Relaxed structures: Hf3ZrO8

Biaxial strain was applied to Hf3ZrO8 in the (110) plane. Positive strain is tensile. The atoms and the rest of the lattice relaxed, so that the only stress is the imposed one.

Hf3ZrO8 (P-4m2), relaxed in PBE (VASP):
{"group": "P-4m2", "cell": {"a": 3.597, "c": 10.483}, "sites": [["Hf", "1b", 0.5, 0.5, 0], ["Hf", "2e", 0, 0, 0.2492], ["O", "2g", 0, 0.5, 0.0969], ["O", "2g", 0, 0.5, 0.3459], ["O", "2g", 0, 0.5, 0.5987], ["O", "2g", 0, 0.5, 0.8477], ["Zr", "1c", 0.5, 0.5, 0.5]]}

Hf3ZrO8 (P-4m2), +1% biaxial strain in the (110) plane, relaxed in PBE (VASP):
{"group": "C222", "cell": {"a": 5.067, "b": 5.138, "c": 10.588}, "sites": [["Hf", "2b", 0, 0.5, 0], ["Hf", "4i", 0, 0, 0.2491], ["O", "4k", 0.25, 0.25, 0.0949], ["O", "4k", 0.25, 0.25, 0.3438], ["O", "4k", 0.25, 0.25, 0.5967], ["O", "4k", 0.25, 0.25, 0.8457], ["Zr", "2c", 0, 0.5, 0.5]]}

Hf3ZrO8 (P-4m2), +2% biaxial strain in the (110) plane, relaxed in PBE (VASP):
{"group": "C222", "cell": {"a": 5.046, "b": 5.189, "c": 10.693}, "sites": [["Hf", "2b", 0, 0.5, 0], ["Hf", "4i", 0, 0, 0.2491], ["O", "4k", 0.25, 0.25, 0.0929], ["O", "4k", 0.25, 0.25, 0.3418], ["O", "4k", 0.25, 0.25, 0.5947], ["O", "4k", 0.25, 0.25, 0.8437], ["Zr", "2c", 0, 0.5, 0.5]]}

Hf3ZrO8 (P-4m2), +3% biaxial strain in the (110) plane, relaxed in PBE (VASP):
{"group": "C222", "cell": {"a": 5.025, "b": 5.24, "c": 10.798}, "sites": [["Hf", "2b", 0, 0.5, 0], ["Hf", "4i", 0, 0, 0.2491], ["O", "4k", 0.25, 0.25, 0.0909], ["O", "4k", 0.25, 0.25, 0.3398], ["O", "4k", 0.25, 0.25, 0.5927], ["O", "4k", 0.25, 0.25, 0.8418], ["Zr", "2c", 0, 0.5, 0.5]]}

Hf3ZrO8 (P-4m2), +3% biaxial strain in the (110) plane, other dimensions held, relaxed in PBE (VASP):
{"group": "C222", "cell": {"a": 5.087, "b": 5.24, "c": 10.798}, "sites": [["Hf", "2b", 0, 0.5, 0], ["Hf", "4i", 0, 0, 0.2491], ["O", "4k", 0.25, 0.25, 0.0902], ["O", "4k", 0.25, 0.25, 0.3391], ["O", "4k", 0.25, 0.25, 0.592], ["O", "4k", 0.25, 0.25, 0.8411], ["Zr", "2c", 0, 0.5, 0.5]]}
